Relaxed structures: FeIn2Se4

In FeIn2Se4, one Fe atom in 5 was replaced by Cu or Bi. All runs used one cell of 35 atoms, in which the atoms and the lattice relaxed.

FeIn2Se4 (I-4), spin-polarized, relaxed in r2SCAN:
{"group": "I-4", "cell": {"a": 5.83, "c": 11.429}, "sites": [["Fe", "2a", 0, 0, 0], ["In", "2b", 0, 0, 0.5], ["In", "2d", 0, 0.5, 0.75], ["Se", "8g", 0.2212, 0.2567, 0.1288]]}

FeIn2Se4 (I-4), spin-polarized, relaxed in PBEsol:
{"group": "I-4", "cell": {"a": 5.68, "c": 11.41}, "sites": [["Fe", "2a", 0, 0, 0], ["In", "2b", 0, 0, 0.5], ["In", "2d", 0, 0.5, 0.75], ["Se", "8g", 0.206, 0.26, 0.1299]]}

Cu substituting for Fe in FeIn2Se4 (I-4), 1 in 5, spin-polarized, relaxed in r2SCAN:
{"group": "I-4", "cell": {"a": 12.941, "c": 11.505}, "sites": [["Cu", "2a", 0, 0, 0], ["Fe", "8g", 0.1006, 0.6997, 0.5005], ["In", "2b", 0, 0, 0.5], ["In", "2c", 0, 0.5, 0.25], ["In", "8g", 0.0958, 0.2009, 0.7529], ["In", "8g", 0.0991, 0.7049, 0.9967], ["Se", "8g", 0.0394, 0.3598, 0.6268], ["Se", "8g", 0.0439, 0.8391, 0.372], ["Se", "8g", 0.0601, 0.8646, 0.8701], ["Se", "8g", 0.0606, 0.3409, 0.1281], ["Se", "8g", 0.2399, 0.7586, 0.6289]]}

Cu substituting for Fe in FeIn2Se4 (I-4), 1 in 5, spin-polarized, relaxed in PBEsol:
{"group": "I-4", "cell": {"a": 12.672, "c": 11.413}, "sites": [["Cu", "2a", 0, 0, 0], ["Fe", "8g", 0.1016, 0.6997, 0.4998], ["In", "2b", 0, 0, 0.5], ["In", "2c", 0, 0.5, 0.25], ["In", "8g", 0.0961, 0.2007, 0.7525], ["In", "8g", 0.0993, 0.7042, 0.9968], ["Se", "8g", 0.0342, 0.3631, 0.6277], ["Se", "8g", 0.0394, 0.8346, 0.3702], ["Se", "8g", 0.0648, 0.8677, 0.8679], ["Se", "8g", 0.0649, 0.3363, 0.1297], ["Se", "8g", 0.2357, 0.7626, 0.6304]]}

Bi substituting for Fe in FeIn2Se4 (I-4), 1 in 5, spin-polarized, relaxed in r2SCAN:
{"group": "I-4", "cell": {"a": 13.123, "c": 11.607}, "sites": [["Bi", "2a", 0, 0, 0], ["Fe", "8g", 0.1022, 0.7002, 0.496], ["In", "2b", 0, 0, 0.5], ["In", "2c", 0, 0.5, 0.25], ["In", "8g", 0.0987, 0.6927, 0.005], ["In", "8g", 0.1031, 0.2058, 0.7426], ["Se", "8g", 0.0359, 0.3593, 0.623], ["Se", "8g", 0.0437, 0.8418, 0.3711], ["Se", "8g", 0.061, 0.341, 0.1317], ["Se", "8g", 0.0665, 0.8408, 0.8541], ["Se", "8g", 0.241, 0.7546, 0.6246]]}

Bi substituting for Fe in FeIn2Se4 (I-4), 1 in 5, spin-polarized, relaxed in PBEsol:
{"group": "I-4", "cell": {"a": 12.835, "c": 11.535}, "sites": [["Bi", "2a", 0, 0, 0], ["Fe", "8g", 0.1024, 0.6999, 0.4965], ["In", "2b", 0, 0, 0.5], ["In", "2c", 0, 0.5, 0.25], ["In", "8g", 0.0987, 0.693, 0.0045], ["In", "8g", 0.1031, 0.2065, 0.7428], ["Se", "8g", 0.0308, 0.3637, 0.6239], ["Se", "8g", 0.0412, 0.8363, 0.3709], ["Se", "8g", 0.066, 0.3377, 0.1321], ["Se", "8g", 0.0726, 0.843, 0.8498], ["Se", "8g", 0.2355, 0.7593, 0.6261]]}
